Relaxed structures: CeO2

A uniaxial stress strained CeO2 along [111]. Positive strain is tensile. The atoms and the rest of the lattice relaxed, so that the only stress is the imposed one.

CeO2 (Fm-3m), relaxed in PBEsol (VASP):
{"group": "Fm-3m", "cell": {"a": 5.398}, "sites": [["Ce", "4a", 0, 0, 0], ["O", "8c", 0.25, 0.25, 0.25]]}

CeO2 (Fm-3m), -2% uniaxial strain along [111], relaxed in PBEsol (VASP):
{"group": "R-3m", "cell": {"a": 3.846, "c": 9.162}, "sites": [["Ce", "3a", 0, 0, 0], ["O", "6c", 0, 0, 0.2507]]}

CeO2 (Fm-3m), -2% uniaxial strain along [111], relaxed in LAK (VASP):
{"group": "R-3m", "cell": {"a": 3.915, "c": 9.324}, "sites": [["Ce", "3a", 0, 0, 0], ["O", "6c", 0, 0, 0.2503]]}

CeO2 (Fm-3m), -1% uniaxial strain along [111], relaxed in PBEsol (VASP):
{"group": "R-3m", "cell": {"a": 3.831, "c": 9.256}, "sites": [["Ce", "3a", 0, 0, 0], ["O", "6c", 0, 0, 0.2503]]}

CeO2 (Fm-3m), -1% uniaxial strain along [111], relaxed in LAK (VASP):
{"group": "R-3m", "cell": {"a": 3.899, "c": 9.419}, "sites": [["Ce", "3a", 0, 0, 0], ["O", "6c", 0, 0, 0.2501]]}

CeO2 (Fm-3m), +1% uniaxial strain along [111], relaxed in PBEsol (VASP):
{"group": "R-3m", "cell": {"a": 3.803, "c": 9.443}, "sites": [["Ce", "3a", 0, 0, 0], ["O", "6c", 0, 0, 0.2498]]}

CeO2 (Fm-3m), +1% uniaxial strain along [111], relaxed in LAK (VASP):
{"group": "R-3m", "cell": {"a": 3.87, "c": 9.609}, "sites": [["Ce", "3a", 0, 0, 0], ["O", "6c", 0, 0, 0.2499]]}

CeO2 (Fm-3m), +2% uniaxial strain along [111], relaxed in PBEsol (VASP):
{"group": "R-3m", "cell": {"a": 3.791, "c": 9.536}, "sites": [["Ce", "3a", 0, 0, 0], ["O", "6c", 0, 0, 0.2496]]}

CeO2 (Fm-3m), +2% uniaxial strain along [111], relaxed in LAK (VASP):
{"group": "R-3m", "cell": {"a": 3.856, "c": 9.704}, "sites": [["Ce", "3a", 0, 0, 0], ["O", "6c", 0, 0, 0.2499]]}

CeO2 (Fm-3m), +2% uniaxial strain along [111], other dimensions held, relaxed in PBEsol (VASP):
{"group": "R-3m", "cell": {"a": 3.817, "c": 9.536}, "sites": [["Ce", "3a", 0, 0, 0], ["O", "6c", 0, 0, 0.2498]]}

CeO2 (Fm-3m), +2% uniaxial strain along [111], other dimensions held, relaxed in LAK (VASP):
{"group": "R-3m", "cell": {"a": 3.884, "c": 9.704}, "sites": [["Ce", "3a", 0, 0, 0], ["O", "6c", 0, 0, 0.25]]}
